Crystal record: Mg4PdTl (I422)

Mg4PdTl was modelled from Mg4PdAl (I422) by replacing Al by Tl.

How was it computed?
The geometry is from r2SCAN (our DFT code, 500 eV cutoff) under symmetry constraints. Values from the hybrid HSE06 (our DFT code), PBEsol (our DFT code) and the machine-learned potential PET-OMat-S follow a separate relaxation.

Computing times, on virtual CPUs of a shared AMD EPYC server
Method | k-points | One run
r2SCAN (our DFT code) | 9×9×9 | 67 s on 1 CPU
r2SCAN (VASP) | 9×9×9 | not given
PBEsol (our DFT code) | 9×9×9 | 51 s on 1 CPU
revTPSS (VASP) | 9×9×9 | not given
rMS-RPBEl (VASP) | 9×9×9 | not given
HSE12s+SOC (our DFT code) | 7×7×7 | 2.3 min on 16 CPUs
HSE06 (our DFT code) | 7×7×7 | 47 s on 6 CPUs
PET-OMat-S | n/a | under 1 s on 1 CPU
One run is the wall time to compute the 6-atom cell from scratch, at fixed geometry with those k-points, plus any analysis of its bands, orbitals and charges, which differs between methods.

HSE06 tends to make a metal's bands too wide and its moments too large, so a GGA is often nearer to measurement. The density of states is a broadened average over interpolated bands, and can be 20% or more from the value at the Fermi level itself.

Where are the atoms?
data_Mg4PdTl
_symmetry_space_group_name_H-M 'I422'
_symmetry_Int_Tables_number 97
_cell_length_a 6.792
_cell_length_b 6.792
_cell_length_c 5.494
_cell_angle_alpha 90
_cell_angle_beta 90
_cell_angle_gamma 90
loop_
_atom_site_label
_atom_site_fract_x
_atom_site_fract_y
_atom_site_fract_z
Mg1 0.1621 0.3379 0.25
Tl1 0 0 0.5
Pd1 0 0 0

What is known of its stability?
At 0 K, r2SCAN finds no imaginary vibration at the zone centre, though HSE06 finds it unstable against strain.

What does the calculation predict?
Property | r2SCAN | HSE06 | PBEsol | PET-OMat-S
Formation energy (eV/atom) | −0.212 | −0.272 | −0.221 | −0.192
Volume per atom (Å³) | 21.12 | 21.34 | 20.95 | 21.55
Bulk modulus (GPa) | n/a | n/a | 56 | 53
Density of states at E_F (states/eV per atom) | 0.34 | 0.30 | 0.35 | n/a
Highest phonon at Γ (cm⁻¹) | 258 | 253 | 255 | 243

It has no band gap in r2SCAN. It has none in HSE12s+SOC or HSE06 either.